Computed properties of TiMo5N6 (C2/m)

TiMo5N6 was modelled from ZrMo5N6 (C2/m; itself made from MoN by substitution) by replacing Zr by Ti.

Method
PBEsol: plane-wave DFT (Quantum ESPRESSO), gave the structure
PET-OMAD-S: machine-learned potential, relaxed for itself

Computing times, on virtual CPUs of a shared server
Method | k-points | One run
PBEsol (Quantum ESPRESSO) | 10×5×10 | 2.9 min on 16 CPUs
r2SCAN (VASP) | 10×5×10 | not given
PET-OMAD-S | n/a | under 1 s on 1 CPU
One run is the wall time to compute the 12-atom cell from scratch, at fixed geometry with those k-points, plus any analysis of its bands, orbitals and charges, which differs between methods.

The density of states is a broadened average over interpolated bands, and can be 20% or more from the value at the Fermi level itself.

Structure
The crystal is monoclinic (C2/m). Its primitive cell in extended XYZ format, in Å:
12
Lattice="0 0 2.8374 -5.5975 0.0016 0 0.0111 -7.3304 -1.4187" pbc="T T T"
N -4.156 -4.081 0
N -1.43 -3.247 1.419
N -4.23 -1.62 1.419
N -1.351 -0.797 0
N -4.235 -6.532 1.419
N -1.356 -5.708 0
Ti 0 0 1.419
Mo 0.003 -4.838 1.419
Mo -2.798 -4.908 1.419
Mo -5.589 -2.491 0
Mo -2.788 -2.42 0
Mo -2.799 0.001 1.419

Properties
Formation energy (eV/atom): PBEsol gives −0.845, PET-OMAD-S gives −0.812
Volume per atom (Å³): PBEsol gives 9.70, PET-OMAD-S gives 9.73
Bulk modulus (GPa): PET-OMAD-S gives 331
Density of states within 0.4 eV of E_F (states/eV per atom): PBEsol gives 0.40

It has no band gap in PBEsol, and the states at the Fermi level are mainly Mo d.

Stability
At 0 K, PET-OMAD-S finds it unstable, with imaginary vibration in a supercell of 24 atoms (down to 144i cm⁻¹).